Orthorhombic SrCo4BiO7 from first principles

The starting structure is that of BaYCo4O7 (P63mc), with Y replaced by Bi, and Ba replaced by Sr.

Method
VASP relaxed the atoms and the lattice in PBE+U, with PBE PAW potentials (O, Co, Sr_sv, Bi), a 520 eV cutoff, Gaussian smearing of 0.05 eV, U = 3.32 eV on Co d and 4×4×2 k-points along the computed cell's own vectors. r2SCAN was run once at that geometry, with no U, from the same starting spins. The spins are collinear and spin–orbit coupling is left out, so no moment has an orbital part. An atom's moment is the part within a sphere round it, so the atoms' moments needn't add up to the cell's. In a test, such moments on V to Ni lay typically 0.2 to 0.4 μB from measured ordered moments. In a test, a search of spin orders like the one below ended with antiparallel spins for three in four known antiferromagnets, and with parallel ones for seven in eight ferromagnets.

Computing times, on virtual CPUs of a shared server
Method | k-points | Work | Runs | Total CPU time
PBE+U (VASP) | 4×4×2 | 1 cell of 26 atoms, relaxed | 14 | 14 h
r2SCAN (VASP) | 4×4×2 | 1 cell of 26 atoms, fixed geometry | 1 | 2.5 h
A total includes any relaxation, mostly from another method's geometry, and further runs for band edges, spin states, other properties or references, whose cells and meshes can differ.

A machine-learned potential finds that the relaxed structure, once disturbed, distorts and gains about 28 meV per atom or more. The relaxed crystal lies within 0.1 Å of the higher symmetry P63mc. In a test of crystals so near a higher symmetry, about one in twenty had stopped over 1 meV per atom short of its minimum. In a metal, r2SCAN tends to overstate moments. The PBE+U formation energy is against the pure elements, each relaxed by the same method but with no U on Co. It includes the fitted corrections of Wang et al. (2021) that the Materials Project uses: −0.687 eV for each O and −1.638 eV for each Co. In a test on known compounds, such values lay typically 0.05 eV per atom from measured enthalpies, and over 0.18 in one case of ten. It doesn't show whether the crystal is stable against other compounds.

Results
Net spin moment of the 26-atom cell: PBE+U gives 0.16 μB, r2SCAN gives 0.31 μB
Formation energy: PBE+U gives −1.630 eV/atom
Volume: PBE+U gives 14.33 Å³ per atom

In PBE+U the state given has antiparallel spins that don't cancel, and no gap or one of under 0.1 eV. Its spins started with sizes of 0.6 μB on Co. The crystal was first relaxed from a start with parallel spins, and two other patterns of signs were then tried at that geometry. The lower lay 40 meV per atom of Co below the first state, so it was relaxed in its turn and is the one given. The first had parallel spins, with a net moment of 22.25 μB for this cell. An order that wasn't tried may lie lower. The relaxation kept the symmetry of the atoms and their starting spins. Any distortions of under 0.02 Å were then averaged out. The crystal started in the space group P63mc and ended in Cmc21. That change may belong to this one state at 0 K, and need not be seen in a sample.

Structure
The crystal is orthorhombic, Cmc21 (No. 36), with a = 6.384 Å, b = 11.063 Å, c = 10.551 Å. These and the sites are of the conventional cell, and the computed one has 26 atoms.

Element | Site | Position | Spin moment in PBE+U (μB) | Spin moment in r2SCAN (μB)
O | 8b | 0.2704, 0.2432, 0.2285 | 0.01 | 0.01
O | 8b | 0.2458, 0.0816, 0.4924 | 0.00 | 0.02
O | 4a | 0, 0.0009, 0.7486 | −0.01 | 0.02
O | 4a | 0, 0.5139, 0.2268 | −0.09 | 0.18
O | 4a | 0, 0.1640, 0.9938 | 0.12 | −0.16
Co | 4a | 0, 0.0010, 0.5605 | 2.63 | −2.57
Co | 4a | 0, 0.1688, 0.8102 | 2.62 | −2.55
Co | 8b | 0.2518, 0.0848, 0.3100 | −2.61 | 2.59
Sr | 4a | 0, 0.6651, 0.0456 | 0.00 | 0.00
Bi | 4a | 0, 0.3335, 0.1187 | 0.01 | 0.00